Computed properties of HfAu3 (R-3m)

HfAu3 was derived from HfNi3 (R-3m) by replacing Ni by Au.

Our DFT code relaxed the cell in r2SCAN, with our DFT code's soft PAW datasets, plane waves to 500 eV, Gaussian smearing of 0.1 eV. That geometry also served for LDA (VASP). A copy was also relaxed with PBEsol (our DFT code) and the machine-learned potential PET-OMat-S.

Computing times, on virtual CPUs of a shared Intel Xeon (Granite Rapids) server
Method | k-points | One run
r2SCAN (our DFT code) | 7×7×7 | 4.1 min on 2 CPUs
r2SCAN (VASP) | 7×7×7 | not given
PBEsol (our DFT code) | 7×7×7 | 70 s on 4 CPUs
LDA (VASP) | 7×7×7 | not given
r2SCAN+rVV10 (our DFT code) | 7×7×7 | 2 min on 2 CPUs
PET-OMat-S | n/a | under 1 s on 1 CPU
One run is the wall time to compute the 12-atom cell from scratch, at fixed geometry with those k-points, plus any analysis of its bands, orbitals and charges, which differs between methods.

The density of states is a broadened average over interpolated bands, and can be 20% or more from the value at the Fermi level itself.

Property | r2SCAN | PBEsol | PET-OMat-S | LDA
Formation energy (eV/atom) | −0.354 | −0.368 | −0.370 | n/a
Volume per atom (Å³) | 18.35 | 17.90 | 18.70 | n/a
Bulk modulus (GPa) | n/a | n/a | 141 | n/a
Density of states within 0.4 eV of E_F (states/eV per atom) | 0.59 | 0.64 | n/a | 0.65

It has no band gap in r2SCAN, and the states at the Fermi level are mainly Hf d and Au d.

At 0 K, PET-OMat-S finds a vibration that is very soft or unstable.

The crystal is trigonal (R-3m). Its primitive cell in POSCAR format:
HfAu3
1.0
3.024 5.2378 0
-3.024 5.2378 0
0 -3.4919 6.9514
Au Hf
9 3
Direct
0.7235 0.2249 0.672
0.2249 0.7235 0.672
0.7235 0.7235 0.672
0.5 0.5 0
0 0.5 0
0.5 0 0
0.2765 0.2765 0.328
0.7751 0.2765 0.328
0.2765 0.7751 0.328
0.7841 0.7841 0.3522
0.2159 0.2159 0.6478
0 0 0